Orthorhombic CuAsTe from first principles

CuAsTe was modelled from CoAsTe (Pmn21) by replacing Co by Cu.

The geometry is from r2SCAN (our DFT code, 500 eV cutoff) under symmetry constraints. Values from PBEsol (our DFT code) follow a separate relaxation.

Computing times, on virtual CPUs of a shared AMD EPYC server
Method | k-points | One run
r2SCAN (our DFT code) | 10×8×6 | 2 min on 1 CPU
PBEsol (our DFT code) | 10×8×6 | 56 s on 1 CPU
r2SCAN+rVV10 (VASP) | 10×8×6 | not given
HSE06 (our DFT code) | 8×7×5 | 66 s on 6 CPUs
HISS (our DFT code) | 8×7×5 | 80 s on 6 CPUs
PBEsol+DMFT (w2dynamics) | 10×8×6 | not given
One run is the wall time to compute the 6-atom cell from scratch, at fixed geometry with those k-points, plus any analysis of its bands, orbitals and charges, which differs between methods. DMFT's k-points and times are for primitive cells, which can have fewer atoms, and one run covers its bands and all the iterations of its loop.

The plasma energy is the unscreened one, from the bands' slopes on the Fermi surface, which was sampled on a fine grid of its own, and not on the k-mesh. It is not the plasmon's energy, which is shifted by transitions between bands. Among metals that have been measured, Drude fits to optical data mostly come within 10% of such values for simple and noble metals. They are up to about 40% lower for transition metals and their compounds, and lower still for strongly correlated ones. The mean over directions is a root mean square. The resistivity is only the part that phonons cause in a perfect, ordered crystal, by the Boltzmann equation with harmonic phonons and no thermal expansion. In tests, half of 74 compounds measured 1.1 to 2 times r2SCAN's value, or 1.2 to 2.1 times PBEsol's, in part from their defects. A quarter measured more, carbides often several times as much, and a few about a third less than was computed. The mean over directions is the inverse of the mean conductivity, and is near a polycrystal's value.

The crystal is orthorhombic (Pmn21). Its primitive cell in JSON:
{"lattice_angstrom": [[3.9116, 0.0, 0.0], [0.0, 5.0278, 0.0], [0.0, 0.0, 6.5284]], "species": ["Cu", "Cu", "As", "As", "Te", "Te"], "fractional": [[0.0, 0.2161, 0.9994], [0.5, 0.7839, 0.4994], [0.0, 0.037, 0.37], [0.5, 0.963, 0.87], [0.0, 0.4532, 0.6155], [0.5, 0.5468, 0.1155]]}

Property | Method and value
Formation energy (eV/atom) | r2SCAN gives 0.054, PBEsol gives 0.041
Volume per atom (Å³) | r2SCAN gives 21.40, PBEsol gives 20.55
Resistivity from phonons at 300 K (mean over directions), in μΩ cm | r2SCAN gives 32.4, PBEsol gives 25.5
Drude plasma energy (mean over directions), in eV | r2SCAN gives 4.09, PBEsol gives 4.45

It has no band gap in r2SCAN. It has none in HSE06 or HISS either. Dynamical mean-field theory (PBEsol+DMFT in w2dynamics; U = 9.4 eV and J = 0.98 eV on Cu d; a static U of 2 eV on As p and 2 eV on Te p) describes the paramagnet at 600 K. Such results depend on U and J, and some true Mott insulators stay metals. The paramagnet is a Fermi liquid. It has a mass enhancement of 1.0 and no large unscreened d moment.

At 0 K, r2SCAN finds no imaginary vibration in a supercell of 96 atoms. In r2SCAN it is unstable against its elements.